Relaxed structures: TaNbC

In TaNbC, every Ta atom was replaced by V, Cr or Zr. Each began in the structure of TaNbC, and the atoms and the lattice relaxed within its symmetry.

ZrNbC (P2/m), held on the lattice of TaNbC, relaxed in LDA (VASP):
{"group": "P2/m", "cell": {"a": 4.911, "b": 3.09, "c": 5.35, "beta": 90.09}, "sites": [["C", "1a", 0, 0, 0], ["C", "1f", 0, 0.5, 0.5], ["Nb", "2n", 0.239, 0.5, 0.1671], ["Zr", "2m", 0.269, 0, 0.6694]]}
